Relaxed structures: AlN

Biaxial strain was applied to AlN in the (11-20) plane. Positive strain is tensile. The atoms and the rest of the lattice relaxed, so that the only stress is the imposed one.

AlN (P63mc), relaxed in revTPSS (VASP):
{"group": "P6_3mc", "cell": {"a": 3.117, "c": 4.994}, "sites": [["Al", "2b", "1/3", "2/3", 0.0016], ["N", "2b", "1/3", "2/3", 0.3834]]}

AlN (P63mc), -0.75% biaxial strain in the (11-20) plane, relaxed in r2SCAN (our DFT code):
{"group": "Cmc2_1", "cell": {"a": 3.121, "b": 5.341, "c": 4.941}, "sites": [["Al", "4a", 0, 0.333, 0.9989], ["N", "4a", 0, 0.3322, 0.6161]]}

AlN (P63mc), -0.75% biaxial strain in the (11-20) plane, relaxed in PBEsol (VASP):
{"group": "Cmc2_1", "cell": {"a": 3.129, "b": 5.353, "c": 4.946}, "sites": [["Al", "4a", 0, 0.3329, 0.9991], ["N", "4a", 0, 0.3321, 0.6159]]}

AlN (P63mc), -0.75% biaxial strain in the (11-20) plane, relaxed in LDA (GPAW):
{"group": "Cmc2_1", "cell": {"a": 3.111, "b": 5.32, "c": 4.917}, "sites": [["Al", "4a", 0, 0.3329, 0.9991], ["N", "4a", 0, 0.3321, 0.6159]]}

AlN (P63mc), -0.75% biaxial strain in the (11-20) plane, relaxed in revTPSS (VASP):
{"group": "Cmc2_1", "cell": {"a": 3.133, "b": 5.359, "c": 4.957}, "sites": [["Al", "4a", 0, 0.3329, 0.999], ["N", "4a", 0, 0.3321, 0.616]]}

AlN (P63mc), -1.5% biaxial strain in the (11-20) plane, relaxed in r2SCAN (our DFT code):
{"group": "Cmc2_1", "cell": {"a": 3.137, "b": 5.301, "c": 4.904}, "sites": [["Al", "4a", 0, 0.3326, 0.9996], ["N", "4a", 0, 0.3308, 0.6154]]}

AlN (P63mc), -1.5% biaxial strain in the (11-20) plane, relaxed in PBEsol (VASP):
{"group": "Cmc2_1", "cell": {"a": 3.147, "b": 5.312, "c": 4.909}, "sites": [["Al", "4a", 0, 0.3325, 0.9999], ["N", "4a", 0, 0.3307, 0.6151]]}

AlN (P63mc), -1.5% biaxial strain in the (11-20) plane, relaxed in LDA (GPAW):
{"group": "Cmc2_1", "cell": {"a": 3.128, "b": 5.279, "c": 4.879}, "sites": [["Al", "4a", 0, 0.3324, 0.9999], ["N", "4a", 0, 0.3307, 0.6151]]}

AlN (P63mc), -1.5% biaxial strain in the (11-20) plane, relaxed in revTPSS (VASP):
{"group": "Cmc2_1", "cell": {"a": 3.15, "b": 5.319, "c": 4.919}, "sites": [["Al", "4a", 0, 0.3325, 0.9997], ["N", "4a", 0, 0.3306, 0.6153]]}

AlN (P63mc), -2.25% biaxial strain in the (11-20) plane, relaxed in r2SCAN (our DFT code):
{"group": "Cmc2_1", "cell": {"a": 3.155, "b": 5.26, "c": 4.867}, "sites": [["Al", "4a", 0, 0.3321, 0.0004], ["N", "4a", 0, 0.3294, 0.6146]]}

AlN (P63mc), -2.25% biaxial strain in the (11-20) plane, relaxed in PBEsol (VASP):
{"group": "Cmc2_1", "cell": {"a": 3.166, "b": 5.272, "c": 4.872}, "sites": [["Al", "4a", 0, 0.332, 0.0007], ["N", "4a", 0, 0.3291, 0.6143]]}

AlN (P63mc), -2.25% biaxial strain in the (11-20) plane, relaxed in LDA (GPAW):
{"group": "Cmc2_1", "cell": {"a": 3.147, "b": 5.239, "c": 4.842}, "sites": [["Al", "4a", 0, 0.3319, 0.0007], ["N", "4a", 0, 0.3291, 0.6143]]}

AlN (P63mc), -2.25% biaxial strain in the (11-20) plane, relaxed in revTPSS (VASP):
{"group": "Cmc2_1", "cell": {"a": 3.169, "b": 5.278, "c": 4.882}, "sites": [["Al", "4a", 0, 0.332, 0.0006], ["N", "4a", 0, 0.3291, 0.6144]]}

AlN (P63mc), -2.25% biaxial strain in the (11-20) plane, other dimensions held, relaxed in r2SCAN (our DFT code):
{"group": "Cmc2_1", "cell": {"a": 3.107, "b": 5.26, "c": 4.867}, "sites": [["Al", "4a", 0, 0.3326, 0.9996], ["N", "4a", 0, 0.331, 0.6154]]}

AlN (P63mc), -2.25% biaxial strain in the (11-20) plane, other dimensions held, relaxed in PBEsol (VASP):
{"group": "Cmc2_1", "cell": {"a": 3.114, "b": 5.272, "c": 4.872}, "sites": [["Al", "4a", 0, 0.3325, 0.9999], ["N", "4a", 0, 0.3309, 0.6151]]}

AlN (P63mc), -2.25% biaxial strain in the (11-20) plane, other dimensions held, relaxed in LDA (GPAW):
{"group": "Cmc2_1", "cell": {"a": 3.094, "b": 5.239, "c": 4.842}, "sites": [["Al", "4a", 0, 0.3325, 0.9998], ["N", "4a", 0, 0.3309, 0.6152]]}

AlN (P63mc), -2.25% biaxial strain in the (11-20) plane, other dimensions held, relaxed in revTPSS (VASP):
{"group": "Cmc2_1", "cell": {"a": 3.117, "b": 5.278, "c": 4.882}, "sites": [["Al", "4a", 0, 0.3325, 0.9997], ["N", "4a", 0, 0.3309, 0.6153]]}
